HfZrCuAuSn4 (Pmm2)

This crystal was built from HfZrCu2Sn4 (P4mm) by making a 1 + 1 superlattice of Cu and Ag (100) planes, then replacing Ag by Au.

How was it computed?
VASP relaxed the cell in r2SCAN, with PBE PAW potentials (Cu, Zr_sv, Sn_d, Hf_pv, Au), a 520 eV cutoff, Gaussian smearing of 0.1 eV. A copy was also relaxed with PBEsol (VASP) and the machine-learned potential MACE-MPA-0.

Computing times, on virtual CPUs of a shared Intel Xeon server
Method | k-points | One run
r2SCAN (VASP) | 10×10×4 | not given
r2SCAN (GPAW) | 10×10×4 | 5.7 min on 8 CPUs
PBEsol (VASP) | 10×10×4 | not given
MACE-MPA-0 | n/a | under 1 s on 1 CPU
One run is the wall time to compute the 8-atom cell from scratch, at fixed geometry with those k-points, plus any analysis of its bands, orbitals and charges, which differs between methods.

The density of states is a broadened average over interpolated bands, and can be 20% or more from the value at the Fermi level itself.

What does the calculation predict?
Property | r2SCAN | PBEsol | MACE-MPA-0
Formation energy (eV/atom) | −0.284 | −0.363 | −0.297
Volume per atom (Å³) | 20.64 | 20.11 | 20.92
Bulk modulus (GPa) | n/a | n/a | 105
Density of states at E_F (states/eV per atom) | 0.46 | 0.47 | n/a

It has no band gap in r2SCAN, and the states at the Fermi level are mainly Sn p, Zr d and Hf d.

What is known of its stability?
At 0 K, MACE-MPA-0 finds no imaginary vibration in a supercell of 32 atoms.

Where are the atoms?
data_HfZrCuAuSn4
_symmetry_space_group_name_H-M 'Pmm2'
_symmetry_Int_Tables_number 25
_cell_length_a 4.168
_cell_length_b 4.169
_cell_length_c 9.504
_cell_angle_alpha 90
_cell_angle_beta 90
_cell_angle_gamma 90
loop_
_atom_site_label
_atom_site_fract_x
_atom_site_fract_y
_atom_site_fract_z
Au1 0 0.5 0.2447
Cu1 0.5 0 0.2434
Zr1 0.5 0.5 0.5052
Sn1 0 0 0.4337
Sn2 0.5 0.5 0.0563
Sn3 0 0.5 0.7497
Sn4 0.5 0 0.7493
Hf1 0 0 0.9924